Computed properties of PbPtS3Te (P3m1)

This crystal was modelled from SnPtS3Te (P3m1; itself made from SnS2 by substitution) by replacing Sn by Pb.

The geometry is from r2SCAN+rVV10 (our DFT code, 500 eV cutoff) under symmetry constraints. Values from rVV10 (our DFT code) follow a separate relaxation.

Computing times, on virtual CPUs of a shared AMD EPYC server
Method | k-points | One run
r2SCAN+rVV10 (our DFT code) | 13×13×3 | 59 s on 1 CPU
r2SCAN+rVV10 (VASP) | 13×13×3 | not given
rVV10 (our DFT code) | 13×13×3 | 42 s on 1 CPU
r2SCAN-L (VASP) | 13×13×3 | not given
r2SCAN+rVV10 (VASP, second run) | 13×13×3 | not given
HSE06 (our DFT code) | 12×12×3 | 48 s on 8 CPUs
HISS (our DFT code) | 7×7×2 | 46 s on 2 CPUs
One run is the wall time to compute the 6-atom cell from scratch, at fixed geometry with those k-points, plus any analysis of its bands, orbitals and charges, which differs between methods.

A machine-learned potential finds that this structure, once disturbed, distorts and gains at least 86 meV per atom. The formation energy's elemental references include the S8 molecule. The density of states is a broadened average over interpolated bands, and can be 20% or more from the value at the Fermi level itself.

Formation energy (eV/atom): r2SCAN+rVV10 gives −0.259, rVV10 gives −0.236
Volume per atom (Å³): r2SCAN+rVV10 gives 23.67, rVV10 gives 24.65
Bulk modulus (GPa): rVV10 gives 41
Density of states at E_F (states/eV per atom): r2SCAN+rVV10 gives 0.34, rVV10 gives 0.41
Shear modulus (GPa): rVV10 gives 11
Highest phonon at Γ (cm⁻¹): r2SCAN+rVV10 gives 330, rVV10 gives 303

It has no band gap in r2SCAN+rVV10, and the states at the Fermi level are mainly Te p and S p. It has none in HSE06 either.

At 0 K, r2SCAN+rVV10 finds no imaginary vibration at the zone centre.

data_PbPtS3Te
_symmetry_space_group_name_H-M 'P3m1'
_symmetry_Int_Tables_number 156
_cell_length_a 3.608
_cell_length_b 3.608
_cell_length_c 12.6
_cell_angle_alpha 90
_cell_angle_beta 90
_cell_angle_gamma 120
loop_
_atom_site_label
_atom_site_fract_x
_atom_site_fract_y
_atom_site_fract_z
S1 0.6667 0.3333 0.7946
S2 0.3333 0.6667 0.21
S3 0 0 0.0192
Pb1 0.3333 0.6667 0.6676
Te1 0 0 0.4438
Pt1 0.6667 0.3333 0.1148